Crystal record: VRe2As6 (P2/m)

The starting structure is that of CrFe2As6 (P2/m), with Cr replaced by V, and Fe replaced by Re.

Method
VASP relaxed the atoms and the lattice in PBE, with PBE PAW potentials (V_pv, As, Re), a 520 eV cutoff, Gaussian smearing of 0.1 eV and 5×9×2 k-points along the computed cell's own vectors. The spins are collinear and spin–orbit coupling is left out, so no moment has an orbital part. An atom's moment is the part within a sphere round it, so the atoms' moments needn't add up to the cell's. In a test, such moments on V to Ni lay typically 0.2 to 0.4 μB from measured ordered moments. In a test, a search of spin orders like the one below ended with antiparallel spins for three in four known antiferromagnets, and with parallel ones for seven in eight ferromagnets.

Computing times, on virtual CPUs of a shared Intel Xeon server
Method | k-points | Work | Runs | Total CPU time
PBE (VASP) | 5×9×2 | 1 cell of 18 atoms, relaxed | 8 | 7.2 h
A total includes any relaxation, mostly from another method's geometry, and further runs for band edges, spin states, other properties or references, whose cells and meshes can differ.

The PBE formation energy is against the pure elements, each relaxed by the same method, and has no fitted corrections. In a test on known compounds, such values lay typically 0.05 eV per atom from measured enthalpies, and over 0.18 in one case of ten. It doesn't show whether the crystal is stable against other compounds.

Structure
The crystal is monoclinic (P2/m). Its 18-atom cell in POSCAR format:
VRe2As6
1.0
5.633 0 0.0189
0 2.9838 0
0.0494 0 19.2716
V As Re
2 12 4
Direct
0.5007 0.5 0.6674
0.4993 0.5 0.3326
0.6765 0.5 0.7908
0.6738 0.5 0.4565
0.671 0.5 0.1218
0.3262 0.5 0.5435
0.3235 0.5 0.2092
0.329 0.5 0.8782
0.1716 0 0.7111
0.1725 0 0.3781
0.1745 0 0.0445
0.8275 0 0.6219
0.8284 0 0.2888
0.8255 0 0.9555
0.5 0.5 0
0.0035 0 0.8341
0 0 0.5
0.9965 0 0.1659

Spin moments in μB, in the same order of atoms:
PBE: 1.02 1.02 −0.01 0.00 0.00 0.00 −0.01 0.00 0.00 0.00 0.00 0.00 0.00 0.00 −0.02 −0.04 −0.10 −0.04

Results
Property | Method and value
Net spin moment of the 18-atom cell | PBE gives 2.15 μB
Formation energy | PBE gives −0.050 eV/atom
Volume | PBE gives 17.99 Å³ per atom

In PBE the state given has parallel spins, and no gap or one of under 0.1 eV. Its spins started with sizes of 2.5 μB on V. The crystal was first relaxed from a start with parallel spins, and one other pattern of signs was then tried at that geometry. The first state is the one given. The other had antiparallel spins that cancel, and lay 3 meV per atom of V above it. So small a difference leaves the true order open. The relaxation kept the symmetry of the atoms and their starting spins. Any distortions of under 0.02 Å were then averaged out.